Relaxed structures: WMoSe4

In a sheet of WMoSe4, a fraction x of the Mo atoms was replaced by Ta. Every composition used one cell of 12 atoms with 2 of these sites, and the atoms and the in-plane lattice relaxed.

A sheet of W2TaMoSe8, relaxed in PBEsol (Quantum ESPRESSO):
12
Lattice="0 -6.608 0 5.7243 3.304 0 0 0 16.3476" pbc="T T F"
Se 0.944 -4.936 6.49
Se 3.809 -3.304 6.514
Se 0.944 -1.672 6.49
Se 3.837 0 6.508
Mo 1.899 -3.304 8.174
W 4.78 -1.664 8.174
Ta 1.888 0 8.174
W 4.78 1.664 8.174
Se 3.809 -3.304 9.834
Se 3.837 0 9.839
Se 0.944 -4.936 9.857
Se 0.944 -1.672 9.857

A sheet of WTaSe4, relaxed in PBEsol (Quantum ESPRESSO):
12
Lattice="0 -6.7048 0 5.8124 3.3524 0 0 0 16.3575" pbc="T T F"
Se 0.95 -5.029 6.492
Se 3.893 -3.352 6.537
Se 0.95 -1.676 6.492
Se 3.893 0 6.537
Ta 1.9 -3.352 8.179
W 4.871 -1.676 8.179
Ta 1.9 0 8.179
W 4.871 1.676 8.179
Se 3.893 -3.352 9.821
Se 3.893 0 9.821
Se 0.95 -5.029 9.865
Se 0.95 -1.676 9.865
